Relaxed structures: SnGeTe2

The Ge and Sn atoms of SnGeTe2 were arranged in different patterns on the sites that they share. All patterns used one cell of 16 atoms with 8 of these sites, and the atoms and the lattice relaxed.

SnGeTe2 (R-3m), relaxed in r2SCAN (VASP):
{"group": "R-3m", "cell": {"a": 4.36, "c": 21.448}, "sites": [["Ge", "3b", 0, 0, 0.5], ["Sn", "3a", 0, 0, 0], ["Te", "6c", 0, 0, 0.2442]]}

SnGeTe2 (R-3m), relaxed in LDA (VASP):
{"group": "R-3m", "cell": {"a": 4.281, "c": 21.099}, "sites": [["Ge", "3b", 0, 0, 0.5], ["Sn", "3a", 0, 0, 0], ["Te", "6c", 0, 0, 0.2439]]}

SnGeTe2 (P4/mmm), relaxed in LDA (VASP):
{"group": "P4/mmm", "cell": {"a": 4.299, "c": 6.077}, "sites": [["Ge", "1a", 0, 0, 0], ["Sn", "1d", 0.5, 0.5, 0.5], ["Te", "1b", 0, 0, 0.5], ["Te", "1c", 0.5, 0.5, 0]]}

SnGeTe2 (Imma), unstable to distortion according to a learned potential, relaxed in r2SCAN (VASP):
{"group": "Imma", "cell": {"a": 8.733, "b": 12.359, "c": 8.746}, "sites": [["Ge", "4a", 0, 0, 0], ["Ge", "4c", 0.25, 0.25, 0.25], ["Sn", "4b", 0, 0, 0.5], ["Sn", "4d", 0.25, 0.25, 0.75], ["Te", "4e", 0, 0.25, 0.0114], ["Te", "4e", 0, 0.25, 0.4884], ["Te", "8g", 0.25, 0.0057, 0.25]]}

SnGeTe2 (Imma), unstable to distortion according to a learned potential, relaxed in PBE (GPAW):
{"group": "Imma", "cell": {"a": 8.769, "b": 12.411, "c": 8.784}, "sites": [["Ge", "4a", 0, 0, 0], ["Ge", "4c", 0.25, 0.25, 0.25], ["Sn", "4b", 0, 0, 0.5], ["Sn", "4d", 0.25, 0.25, 0.75], ["Te", "4e", 0, 0.25, 0.0121], ["Te", "4e", 0, 0.25, 0.4877], ["Te", "8g", 0.25, 0.0061, 0.25]]}

SnGeTe2 (Imma), unstable to distortion according to a learned potential, relaxed in LDA (VASP):
{"group": "Imma", "cell": {"a": 8.581, "b": 12.143, "c": 8.592}, "sites": [["Ge", "4a", 0, 0, 0], ["Ge", "4d", 0.25, 0.25, 0.75], ["Sn", "4b", 0, 0, 0.5], ["Sn", "4c", 0.25, 0.25, 0.25], ["Te", "4e", 0, 0.25, 0.5121], ["Te", "4e", 0, 0.25, 0.9881], ["Te", "8g", 0.25, 0.006, 0.75]]}

SnGeTe2 (Fd-3m), unstable to distortion according to a learned potential, relaxed in r2SCAN (VASP):
{"group": "Fd-3m", "origin": 2, "cell": {"a": 12.349}, "sites": [["Ge", "16c", 0, 0, 0], ["Sn", "16d", 0, 0, 0.5], ["Te", "32e", 0.0058, 0.0058, 0.2442]]}

SnGeTe2 (Fd-3m), unstable to distortion according to a learned potential, relaxed in PBE (GPAW):
{"group": "Fd-3m", "origin": 2, "cell": {"a": 12.399}, "sites": [["Ge", "16d", 0, 0, 0.5], ["Sn", "16c", 0, 0, 0], ["Te", "32e", 0.0061, 0.0061, 0.7439]]}

SnGeTe2 (Fd-3m), unstable to distortion according to a learned potential, relaxed in LDA (VASP):
{"group": "Fd-3m", "origin": 2, "cell": {"a": 12.134}, "sites": [["Ge", "16d", 0, 0, 0.5], ["Sn", "16c", 0, 0, 0], ["Te", "32e", 0.006, 0.006, 0.744]]}
